Relaxed structures: TiCoNiGa

In TiCoNiGa, one Ti atom in 8 was replaced by Mo, Hf or W. All runs used one cell of 32 atoms, in which the atoms and the lattice relaxed.

TiCoNiGa (F-43m), spin-polarized, relaxed in r2SCAN:
{"group": "F-43m", "cell": {"a": 5.845}, "sites": [["Co", "4d", 0.25, 0.25, 0.75], ["Ga", "4b", 0, 0, 0.5], ["Ni", "4c", 0.25, 0.25, 0.25], ["Ti", "4a", 0, 0, 0]]}

Mo substituting for Ti in TiCoNiGa (F-43m), 1 in 8, spin-polarized, relaxed in r2SCAN:
{"group": "F-43m", "cell": {"a": 11.704}, "sites": [["Co", "16e", 0.1249, 0.1249, 0.1249], ["Co", "16e", 0.1251, 0.1251, 0.6251], ["Ga", "4c", 0.25, 0.25, 0.25], ["Ga", "4d", 0.25, 0.25, 0.75], ["Ga", "24f", 0, 0, 0.2506], ["Mo", "4a", 0, 0, 0], ["Ni", "16e", 0.1249, 0.1249, 0.3751], ["Ni", "16e", 0.1253, 0.1253, 0.8747], ["Ti", "4b", 0, 0, 0.5], ["Ti", "24g", 0.0002, 0.25, 0.25]]}

Mo substituting for Ti in TiCoNiGa (F-43m), 1 in 8, spin-polarized, relaxed in PBEsol:
{"group": "F-43m", "cell": {"a": 11.581}, "sites": [["Co", "16e", 0.123, 0.123, 0.123], ["Co", "16e", 0.1243, 0.1243, 0.6243], ["Ga", "4c", 0.25, 0.25, 0.25], ["Ga", "4d", 0.25, 0.25, 0.75], ["Ga", "24f", 0, 0, 0.2502], ["Mo", "4a", 0, 0, 0], ["Ni", "16e", 0.125, 0.125, 0.375], ["Ni", "16e", 0.1263, 0.1263, 0.8737], ["Ti", "4b", 0, 0, 0.5], ["Ti", "24g", 0.0003, 0.25, 0.75]]}

Hf substituting for Ti in TiCoNiGa (F-43m), 1 in 8, spin-polarized, relaxed in r2SCAN:
{"group": "F-43m", "cell": {"a": 11.744}, "sites": [["Co", "16e", 0.1252, 0.1252, 0.6252], ["Co", "16e", 0.1276, 0.1276, 0.1276], ["Ga", "4c", 0.25, 0.25, 0.25], ["Ga", "4d", 0.25, 0.25, 0.75], ["Ga", "24f", 0, 0, 0.2515], ["Hf", "4a", 0, 0, 0], ["Ni", "16e", 0.1251, 0.1251, 0.3749], ["Ni", "16e", 0.1274, 0.1274, 0.8726], ["Ti", "4b", 0, 0, 0.5], ["Ti", "24g", 0, 0.25, 0.25]]}

Hf substituting for Ti in TiCoNiGa (F-43m), 1 in 8, spin-polarized, relaxed in PBEsol:
{"group": "F-43m", "cell": {"a": 11.615}, "sites": [["Co", "16e", 0.1251, 0.1251, 0.6251], ["Co", "16e", 0.1282, 0.1282, 0.1282], ["Ga", "4c", 0.25, 0.25, 0.25], ["Ga", "4d", 0.25, 0.25, 0.75], ["Ga", "24f", 0, 0, 0.2514], ["Hf", "4a", 0, 0, 0], ["Ni", "16e", 0.1249, 0.1249, 0.3751], ["Ni", "16e", 0.1279, 0.1279, 0.8721], ["Ti", "4b", 0, 0, 0.5], ["Ti", "24g", 0.0002, 0.25, 0.25]]}

W substituting for Ti in TiCoNiGa (F-43m), 1 in 8, spin-polarized, relaxed in r2SCAN:
{"group": "F-43m", "cell": {"a": 11.705}, "sites": [["Co", "16e", 0.1242, 0.1242, 0.1242], ["Co", "16e", 0.1252, 0.1252, 0.6252], ["Ga", "4c", 0.25, 0.25, 0.25], ["Ga", "4d", 0.25, 0.25, 0.75], ["Ga", "24f", 0, 0, 0.2513], ["Ni", "16e", 0.1246, 0.1246, 0.8754], ["Ni", "16e", 0.1251, 0.1251, 0.3749], ["Ti", "4b", 0, 0, 0.5], ["Ti", "24g", 0.0003, 0.25, 0.25], ["W", "4a", 0, 0, 0]]}

W substituting for Ti in TiCoNiGa (F-43m), 1 in 8, spin-polarized, relaxed in PBEsol:
{"group": "F-43m", "cell": {"a": 11.583}, "sites": [["Co", "16e", 0.1226, 0.1226, 0.1226], ["Co", "16e", 0.1246, 0.1246, 0.6246], ["Ga", "4c", 0.25, 0.25, 0.25], ["Ga", "4d", 0.25, 0.25, 0.75], ["Ga", "24f", 0, 0, 0.2512], ["Ni", "16e", 0.1253, 0.1253, 0.3747], ["Ni", "16e", 0.1254, 0.1254, 0.8746], ["Ti", "4b", 0, 0, 0.5], ["Ti", "24g", 0.0003, 0.25, 0.75], ["W", "4a", 0, 0, 0]]}
